Relaxed structures: Ni3Zn3Ga

In Ni3Zn3Ga, a fraction x of the Zn atoms was replaced by Al. Every composition used one cell of 7 atoms with 3 of these sites, and the atoms and the lattice relaxed.

Ni3Zn3Ga (R-3m), relaxed in PBEsol (VASP):
{"group": "R-3m", "cell": {"a": 7.958, "c": 4.915}, "sites": [["Ga", "3a", 0, 0, 0], ["Ni", "9d", 0, 0.5, 0.5], ["Zn", "9e", 0, 0.5, 0]]}

Ni3AlZn2Ga (C2/m), relaxed in PBEsol (VASP):
{"group": "C2/m", "cell": {"a": 5.654, "b": 7.975, "c": 4.897, "beta": 124.99}, "sites": [["Al", "2b", 0, 0.5, 0], ["Ga", "2a", 0, 0, 0], ["Ni", "2c", 0, 0, 0.5], ["Ni", "4e", 0.25, 0.25, 0], ["Zn", "4f", 0.25, 0.25, 0.5]]}

Ni3Al2ZnGa (C2/m), relaxed in PBEsol (VASP):
{"group": "C2/m", "cell": {"a": 5.713, "b": 7.987, "c": 4.892, "beta": 125.31}, "sites": [["Al", "4f", 0.25, 0.25, 0.5], ["Ga", "2a", 0, 0, 0], ["Ni", "2c", 0, 0, 0.5], ["Ni", "4e", 0.25, 0.25, 0], ["Zn", "2b", 0, 0.5, 0]]}

Ni3Al3Ga (R-3m), relaxed in PBEsol (VASP):
{"group": "R-3m", "cell": {"a": 8.025, "c": 4.932}, "sites": [["Al", "9e", 0, 0.5, 0], ["Ga", "3a", 0, 0, 0], ["Ni", "9d", 0, 0.5, 0.5]]}
